Relaxed structures from a DFT study of Ru on Ta's site in Ta3N5 (Cmcm)

They can include metastable forms and reference structures, such as a clean host or a free molecule. Learned potentials proposed many of the starting structures, and made any amorphous part.

A periodic cell (N50RuTa29, charge -2, net moment 1 μB), relaxed in DD-RSH-CAM:
80
Lattice="0 -10.2616 0 0 0 10.2984 -9.6807 -5.1308 0" pbc="T T T"
Ta -7.742 -11.64 0.602
Ta -3.862 -11.64 0.613
Ta -9.677 -6.497 0.635
Ta -5.808 -6.512 0.616
Ta -1.925 -6.509 0.602
N -9.68 -12.238 0.747
N -5.803 -12.25 0.765
N -7.745 -7.109 0.77
N -3.875 -7.118 0.762
N -1.937 -1.979 0.771
N -7.75 -9.795 1.22
N -3.881 -9.79 1.216
N 0.001 -9.779 1.214
N -5.802 -4.658 1.218
N -1.936 -4.662 1.22
N -0.002 -2.493 2.548
N -7.735 -12.7 2.58
Ta -7.779 -8.265 2.578
Ta -3.894 -8.252 2.574
Ta -0.011 -8.243 2.597
N -5.817 -7.576 2.567
N -1.946 -7.572 2.575
Ta -5.809 -3.12 2.581
Ta -1.926 -3.132 2.583
N -3.865 -2.44 2.574
N -7.722 -9.79 3.941
N -3.87 -9.791 3.924
N -0.002 -9.774 3.856
N -5.806 -4.66 3.927
N -1.961 -4.66 3.94
N -5.787 -12.253 4.372
N -7.759 -7.098 4.382
N -3.893 -7.118 4.366
N 0 -7.029 4.354
N -1.918 -1.973 4.386
Ta -7.743 -11.666 4.547
Ta -3.85 -11.642 4.533
Ta -5.821 -6.508 4.535
Ta -1.933 -6.533 4.551
Ta -9.672 -6.408 4.631
Ru -0.005 -8.833 5.672
Ta -7.749 -8.908 5.758
Ta -3.866 -8.894 5.76
Ta -5.816 -3.76 5.771
Ta -1.926 -3.772 5.758
N -7.705 -13.407 5.904
N -9.674 -8.335 5.926
N -5.815 -8.282 5.917
N -1.976 -8.275 5.91
N -3.856 -3.151 5.914
N -7.725 -10.754 6.38
N -3.867 -10.75 6.365
N -9.669 -5.637 6.414
N -5.805 -5.619 6.364
N -1.942 -5.622 6.378
N -5.79 -12.976 7.726
Ta -7.753 -12.308 7.685
Ta -3.856 -12.285 7.716
N -7.737 -7.842 7.737
N -3.887 -7.847 7.733
Ta -5.801 -7.155 7.72
Ta -1.898 -7.18 7.685
Ta -9.671 -7.12 7.699
N -1.933 -2.7 7.729
N -9.674 -12.921 7.766
N -7.733 -10.748 9.084
N -3.868 -10.748 9.078
N -9.678 -5.621 9.1
N -5.802 -5.619 9.078
N -1.939 -5.62 9.079
N -7.731 -13.431 9.53
N -5.811 -8.285 9.543
N -1.939 -8.298 9.529
N -3.865 -3.156 9.537
N 0 -3.169 9.551
Ta -9.68 -14.029 9.662
Ta -7.762 -8.895 9.67
Ta -3.878 -8.892 9.674
Ta -5.807 -3.767 9.681
Ta -1.927 -3.774 9.675

A periodic cell (N50RuTa29, charge -3), relaxed in DD-RSH-CAM:
80
Lattice="0 -10.2616 0 0 0 10.2984 -9.6807 -5.1308 0" pbc="T T T"
Ta -7.748 -11.632 0.606
Ta -3.859 -11.638 0.614
Ta -9.678 -6.487 0.64
Ta -5.812 -6.51 0.618
Ta -1.92 -6.509 0.607
N -9.68 -12.225 0.735
N -5.802 -12.246 0.763
N -7.747 -7.105 0.773
N -3.878 -7.115 0.76
N -1.937 -1.973 0.775
N -7.751 -9.792 1.228
N -3.883 -9.786 1.217
N 0.001 -9.763 1.19
N -5.801 -4.655 1.217
N -1.936 -4.662 1.223
N -0.003 -2.497 2.546
N -7.728 -12.686 2.576
Ta -7.79 -8.261 2.589
Ta -3.897 -8.244 2.575
Ta -0.012 -8.245 2.617
N -5.825 -7.569 2.569
N -1.955 -7.558 2.572
Ta -5.807 -3.111 2.582
Ta -1.918 -3.128 2.591
N -3.857 -2.435 2.573
N -0.01 -9.785 3.765
N -7.72 -9.783 3.947
N -3.88 -9.787 3.918
N -5.799 -4.656 3.92
N -1.968 -4.654 3.944
N -5.777 -12.247 4.361
N -7.771 -7.07 4.39
N -3.904 -7.112 4.36
N -0.002 -6.995 4.356
N -1.91 -1.952 4.391
Ta -3.846 -11.634 4.537
Ta -5.829 -6.501 4.536
Ta -7.747 -11.679 4.559
Ta -1.935 -6.545 4.564
Ta -9.672 -6.34 4.66
Ru -0.002 -8.86 5.652
Ta -7.759 -8.906 5.758
Ta -3.882 -8.888 5.755
Ta -5.801 -3.757 5.764
Ta -1.919 -3.77 5.753
N -7.662 -13.395 5.891
N -9.675 -8.34 5.928
N -5.829 -8.267 5.913
N -2.021 -8.262 5.902
N -3.846 -3.138 5.911
N -7.721 -10.75 6.384
N -3.871 -10.748 6.367
N -5.799 -5.617 6.366
N -1.945 -5.618 6.383
N -9.674 -5.615 6.476
N -5.78 -12.976 7.731
Ta -7.751 -12.317 7.676
Ta -3.849 -12.283 7.713
N -7.733 -7.857 7.748
N -3.901 -7.85 7.737
Ta -5.807 -7.153 7.717
Ta -1.899 -7.19 7.675
Ta -9.673 -7.107 7.687
N -1.938 -2.707 7.736
N -9.673 -12.906 7.751
N -7.73 -10.749 9.08
N -3.868 -10.744 9.079
N -9.676 -5.622 9.111
N -5.807 -5.615 9.079
N -1.944 -5.618 9.078
N -7.73 -13.429 9.523
N -1.943 -8.299 9.52
N -3.862 -3.152 9.543
N -5.814 -8.283 9.55
N 0 -3.172 9.562
Ta -7.768 -8.898 9.669
Ta -3.884 -8.889 9.675
Ta -0.001 -8.897 9.653
Ta -5.805 -3.762 9.681
Ta -1.922 -3.773 9.673

A periodic cell (N50RuTa29, charge -1), relaxed in DD-RSH-CAM:
80
Lattice="0 -10.2616 0 0 0 10.2984 -9.6807 -5.1308 0" pbc="T T T"
Ta -7.729 -11.615 0.605
Ta -3.867 -11.623 0.613
Ta -9.678 -6.484 0.641
Ta -5.804 -6.496 0.615
Ta -1.942 -6.484 0.608
N -5.803 -12.23 0.77
N -7.743 -7.093 0.773
N -3.877 -7.101 0.766
N 0 -7.08 0.752
N -1.94 -1.963 0.774
N -9.68 -14.895 1.238
N -7.743 -9.771 1.223
N -3.88 -9.773 1.218
N -5.805 -4.642 1.218
N -1.948 -4.638 1.222
Ta -0.012 -8.192 2.54
N -7.737 -12.686 2.574
Ta -7.772 -8.245 2.576
Ta -3.89 -8.244 2.579
N -5.808 -7.558 2.58
N -1.947 -7.554 2.566
Ta -5.814 -3.111 2.58
Ta -1.935 -3.112 2.583
N -0.003 -2.472 2.56
N -3.876 -2.424 2.586
N -7.731 -9.773 3.941
N -3.855 -9.779 3.933
N -0.002 -9.748 3.921
N -5.821 -4.648 3.934
N -1.947 -4.643 3.941
N -0.001 -7.051 4.34
N -5.814 -12.25 4.396
N -7.748 -7.095 4.393
N -3.869 -7.114 4.392
N -1.932 -1.965 4.394
Ta -7.753 -11.632 4.54
Ta -3.867 -11.631 4.535
Ta -5.806 -6.496 4.536
Ta -1.923 -6.501 4.543
Ta -9.673 -6.482 4.649
Ru -0.002 -8.87 5.582
Ta -7.731 -8.893 5.771
Ta -3.831 -8.884 5.779
Ta -5.846 -3.75 5.781
Ta -1.941 -3.756 5.771
N -7.801 -13.41 5.927
N -9.673 -8.313 5.919
N -5.788 -8.29 5.921
N -1.876 -8.278 5.926
N -3.881 -3.157 5.916
N -7.732 -10.74 6.377
N -3.864 -10.739 6.368
N -9.669 -5.64 6.387
N -5.818 -5.609 6.367
N -1.941 -5.607 6.373
N -5.811 -12.963 7.709
Ta -7.769 -12.276 7.71
Ta -3.868 -12.275 7.72
N -7.733 -7.82 7.729
N -3.861 -7.833 7.716
Ta -9.67 -7.099 7.712
Ta -5.79 -7.144 7.722
Ta -1.881 -7.144 7.711
N -1.936 -2.681 7.724
N -9.674 -12.88 7.821
N -7.73 -10.725 9.087
N -3.873 -10.734 9.08
N -9.679 -5.597 9.106
N -5.797 -5.603 9.08
N -1.937 -5.597 9.083
N -7.729 -13.409 9.548
N -9.68 -8.275 9.547
N -5.805 -8.267 9.536
N -1.942 -8.278 9.546
N -3.869 -3.138 9.532
Ta -7.757 -8.872 9.676
Ta -3.874 -8.879 9.677
Ta 0 -8.869 9.661
Ta -5.81 -3.752 9.682
Ta -1.93 -3.749 9.68

A periodic cell (N50RuTa29, charge +3), relaxed in DD-RSH-CAM:
80
Lattice="0 -10.2616 0 0 0 10.2984 -9.6807 -5.1308 0" pbc="T T T"
Ta -7.74 -11.641 0.603
Ta -3.877 -11.643 0.607
Ta -9.621 -6.502 0.622
Ta -5.742 -6.494 0.618
Ta -1.902 -6.541 0.689
N -1.908 -1.989 0.743
N -9.656 -12.279 0.754
N -5.812 -12.259 0.763
N -7.695 -7.115 0.757
N -3.833 -7.126 0.792
N -9.658 -14.934 1.179
N -7.678 -9.789 1.214
N -3.833 -9.794 1.216
N -5.829 -4.659 1.212
N -1.973 -4.659 1.232
Ta -7.635 -8.27 2.545
N -9.654 -7.528 2.524
Ta -1.996 -3.11 2.533
Ta -9.637 -13.473 2.644
N -7.761 -12.697 2.607
Ta -3.82 -8.294 2.612
N -5.738 -7.607 2.589
N -1.887 -7.569 2.581
Ta -5.829 -3.133 2.562
N -3.879 -2.46 2.553
N -7.803 -9.76 3.933
N -3.832 -9.805 3.942
N -5.715 -4.654 3.921
N -1.845 -4.604 3.9
N -9.536 -14.943 3.988
Ta -9.633 -6.572 4.244
N -7.691 -7.08 4.329
N -5.804 -12.235 4.356
Ta -1.896 -6.385 4.434
N -1.936 -2.006 4.362
Ta -3.886 -11.656 4.523
Ta -7.722 -11.622 4.527
N -3.783 -7.184 4.489
N -0.032 -7.178 4.478
Ta -5.761 -6.471 4.523
Ta -7.823 -8.845 5.748
Ru -9.52 -13.852 5.806
Ta -4.101 -8.923 5.794
Ta -5.79 -3.748 5.776
Ta -1.918 -3.67 5.794
N -7.656 -13.34 5.893
N -5.903 -8.321 5.917
N -9.669 -7.948 5.919
N -3.83 -3.168 5.901
N -1.881 -9.23 6.002
N -1.182 -10.104 6.283
N -5.819 -5.623 6.345
N -1.888 -5.648 6.296
N -4.071 -10.794 6.358
N -7.835 -10.692 6.361
N -3.768 -7.812 7.561
N -5.781 -12.983 7.724
Ta -3.892 -12.275 7.724
Ta -7.755 -12.241 7.683
N -0.017 -7.72 7.725
Ta -5.774 -7.112 7.748
N -1.938 -2.749 7.741
N -7.709 -7.794 7.767
Ta -1.883 -6.952 7.829
Ta -9.659 -7.247 7.94
N -9.649 -5.609 8.976
N -3.809 -10.753 9.081
N -7.671 -10.737 9.082
N -5.747 -5.618 9.08
N -1.897 -5.585 9.123
N -7.741 -13.407 9.498
N -9.647 -8.327 9.547
N -5.719 -8.289 9.501
N -1.914 -8.254 9.547
N -3.879 -3.16 9.559
Ta -9.663 -13.979 9.675
Ta -7.631 -8.906 9.676
Ta -3.804 -8.912 9.711
Ta -5.824 -3.75 9.673
Ta -1.993 -3.726 9.739

A periodic cell (N50RuTa29, charge +1), relaxed in DD-RSH-CAM:
80
Lattice="0 -10.2616 0 0 0 10.2984 -9.6807 -5.1308 0" pbc="T T T"
Ta -7.737 -11.662 0.632
Ta -3.87 -11.638 0.612
Ta -9.675 -6.518 0.62
Ta -5.796 -6.506 0.616
Ta -1.928 -6.527 0.629
N -9.678 -12.275 0.774
N -5.806 -12.258 0.766
N -7.742 -7.126 0.773
N -3.866 -7.125 0.766
N -1.932 -1.992 0.771
N -9.677 -14.939 1.228
N -7.706 -9.798 1.225
N -3.843 -9.792 1.218
N -5.828 -4.662 1.219
N -1.96 -4.667 1.225
N -7.747 -12.699 2.576
Ta -7.678 -8.27 2.576
Ta -3.856 -8.266 2.586
N -5.788 -7.597 2.571
N -1.931 -7.571 2.579
Ta -5.842 -3.137 2.591
Ta -2.013 -3.143 2.577
N -3.892 -2.463 2.576
N -0.001 -2.406 2.579
Ta -0.011 -8.265 2.656
N -7.749 -9.763 3.945
N -3.885 -9.79 3.936
N -5.798 -4.663 3.937
N -1.926 -4.631 3.945
N -0.001 -9.781 3.991
Ta -9.672 -6.553 4.303
N -5.821 -12.257 4.397
N -9.675 -12.201 4.357
N -7.721 -7.085 4.362
N -3.85 -7.12 4.392
N -1.952 -1.957 4.37
Ta -3.889 -11.637 4.541
Ta -1.897 -6.502 4.55
Ta -7.768 -11.635 4.551
Ta -5.774 -6.507 4.553
Ta -7.741 -8.855 5.759
Ta -3.841 -8.892 5.763
Ta -5.837 -3.761 5.765
Ta -1.931 -3.717 5.764
N -7.774 -13.411 5.902
N -5.803 -8.293 5.922
N -1.891 -8.277 5.904
N -9.669 -8.084 5.906
N -3.864 -3.158 5.92
Ru -9.675 -14.126 5.964
N -7.765 -10.715 6.372
N -3.852 -10.744 6.368
N -5.805 -5.615 6.369
N -1.895 -5.582 6.371
N -9.674 -5.373 6.575
N -9.668 -12.962 7.668
N -5.811 -12.952 7.714
Ta -7.725 -12.259 7.708
Ta -3.864 -12.282 7.722
N -7.728 -7.823 7.745
N -3.847 -7.816 7.712
Ta -5.779 -7.153 7.729
Ta -1.919 -7.127 7.702
N -1.931 -2.692 7.741
Ta -9.659 -7.226 7.87
N -3.861 -10.753 9.085
N -7.742 -10.747 9.092
N -9.669 -5.627 9.068
N -5.808 -5.625 9.085
N -1.929 -5.616 9.093
N -7.754 -13.411 9.524
N -9.673 -8.321 9.542
N -5.778 -8.303 9.531
N -1.908 -8.282 9.52
N -3.886 -3.17 9.53
Ta -7.694 -8.915 9.698
Ta -3.844 -8.9 9.689
Ta -5.825 -3.77 9.688
Ta -1.979 -3.782 9.698
Ta -9.676 -14.01 9.75
